Relaxed structures: CaZr2Pd9

In CaZr2Pd9, one Zr atom in 4 was replaced by Mo or Ta. All runs used one cell of 24 atoms, in which the atoms and the lattice relaxed.

CaZr2Pd9 (P4/mmm), relaxed in HSE06:
{"group": "P4/mmm", "cell": {"a": 4.021, "c": 12.137}, "sites": [["Ca", "1a", 0, 0, 0], ["Pd", "1c", 0.5, 0.5, 0], ["Pd", "2e", 0, 0.5, 0.5], ["Pd", "2h", 0.5, 0.5, 0.3392], ["Pd", "4i", 0, 0.5, 0.1783], ["Zr", "2g", 0, 0, 0.3324]]}

Mo substituting for Zr in CaZr2Pd9 (P4/mmm), 1 in 4, relaxed in r2SCAN:
{"group": "I4mm", "cell": {"a": 5.658, "c": 24.178}, "sites": [["Ca", "2a", 0, 0, 0.4999], ["Ca", "2a", 0, 0, 0.9999], ["Mo", "2a", 0, 0, 0.8346], ["Pd", "4b", 0, 0.5, 0.1704], ["Pd", "4b", 0, 0.5, 0.331], ["Pd", "4b", 0, 0.5, 0.4991], ["Pd", "8c", 0.2462, 0.2462, 0.9098], ["Pd", "8c", 0.2467, 0.2467, 0.7519], ["Pd", "8c", 0.25, 0.25, 0.0882], ["Zr", "2a", 0, 0, 0.1657], ["Zr", "2a", 0, 0, 0.3336], ["Zr", "2a", 0, 0, 0.6655]]}

Mo substituting for Zr in CaZr2Pd9 (P4/mmm), 1 in 4, relaxed in PBEsol:
{"group": "I4mm", "cell": {"a": 5.616, "c": 23.968}, "sites": [["Ca", "2a", 0, 0, 0], ["Ca", "2a", 0, 0, 0.5], ["Mo", "2a", 0, 0, 0.8347], ["Pd", "4b", 0, 0.5, 0.1701], ["Pd", "4b", 0, 0.5, 0.3312], ["Pd", "4b", 0, 0.5, 0.499], ["Pd", "8c", 0.2461, 0.2461, 0.9101], ["Pd", "8c", 0.2466, 0.2466, 0.752], ["Pd", "8c", 0.2499, 0.2499, 0.0879], ["Zr", "2a", 0, 0, 0.1657], ["Zr", "2a", 0, 0, 0.3336], ["Zr", "2a", 0, 0, 0.6655]]}

Mo substituting for Zr in CaZr2Pd9 (P4/mmm), 1 in 4, relaxed in HSE06:
{"group": "I4mm", "cell": {"a": 5.652, "c": 24.214}, "sites": [["Ca", "2a", 0, 0, 0.4999], ["Ca", "2a", 0, 0, 0], ["Mo", "2a", 0, 0, 0.8347], ["Pd", "4b", 0, 0.5, 0.1708], ["Pd", "4b", 0, 0.5, 0.3306], ["Pd", "4b", 0, 0.5, 0.4991], ["Pd", "8c", 0.2462, 0.2462, 0.909], ["Pd", "8c", 0.2468, 0.2468, 0.7519], ["Pd", "8c", 0.25, 0.25, 0.089], ["Zr", "2a", 0, 0, 0.1657], ["Zr", "2a", 0, 0, 0.3334], ["Zr", "2a", 0, 0, 0.6656]]}

Ta substituting for Zr in CaZr2Pd9 (P4/mmm), 1 in 4, relaxed in r2SCAN:
{"group": "I4mm", "cell": {"a": 5.67, "c": 24.169}, "sites": [["Ca", "2a", 0, 0, 0.0001], ["Ca", "2a", 0, 0, 0.4997], ["Pd", "4b", 0, 0.5, 0.1702], ["Pd", "4b", 0, 0.5, 0.3309], ["Pd", "4b", 0, 0.5, 0.4991], ["Pd", "8c", 0.2469, 0.2469, 0.9101], ["Pd", "8c", 0.2469, 0.2469, 0.7517], ["Pd", "8c", 0.25, 0.25, 0.0883], ["Ta", "2a", 0, 0, 0.8345], ["Zr", "2a", 0, 0, 0.1658], ["Zr", "2a", 0, 0, 0.3336], ["Zr", "2a", 0, 0, 0.6653]]}

Ta substituting for Zr in CaZr2Pd9 (P4/mmm), 1 in 4, relaxed in PBEsol:
{"group": "I4mm", "cell": {"a": 5.626, "c": 23.981}, "sites": [["Ca", "2a", 0, 0, 0.0001], ["Ca", "2a", 0, 0, 0.4998], ["Pd", "4b", 0, 0.5, 0.1699], ["Pd", "4b", 0, 0.5, 0.3311], ["Pd", "4b", 0, 0.5, 0.4991], ["Pd", "8c", 0.2471, 0.2471, 0.9106], ["Pd", "8c", 0.2472, 0.2472, 0.7515], ["Pd", "8c", 0.25, 0.25, 0.088], ["Ta", "2a", 0, 0, 0.8345], ["Zr", "2a", 0, 0, 0.1658], ["Zr", "2a", 0, 0, 0.3337], ["Zr", "2a", 0, 0, 0.6654]]}

Ta substituting for Zr in CaZr2Pd9 (P4/mmm), 1 in 4, relaxed in HSE06:
{"group": "I4mm", "cell": {"a": 5.668, "c": 24.196}, "sites": [["Ca", "2a", 0, 0, 0.0001], ["Ca", "2a", 0, 0, 0.4998], ["Pd", "4b", 0, 0.5, 0.1706], ["Pd", "4b", 0, 0.5, 0.3305], ["Pd", "4b", 0, 0.5, 0.4991], ["Pd", "8c", 0.2469, 0.2469, 0.9094], ["Pd", "8c", 0.247, 0.247, 0.7517], ["Pd", "8c", 0.25, 0.25, 0.0891], ["Ta", "2a", 0, 0, 0.8346], ["Zr", "2a", 0, 0, 0.1658], ["Zr", "2a", 0, 0, 0.3334], ["Zr", "2a", 0, 0, 0.6653]]}
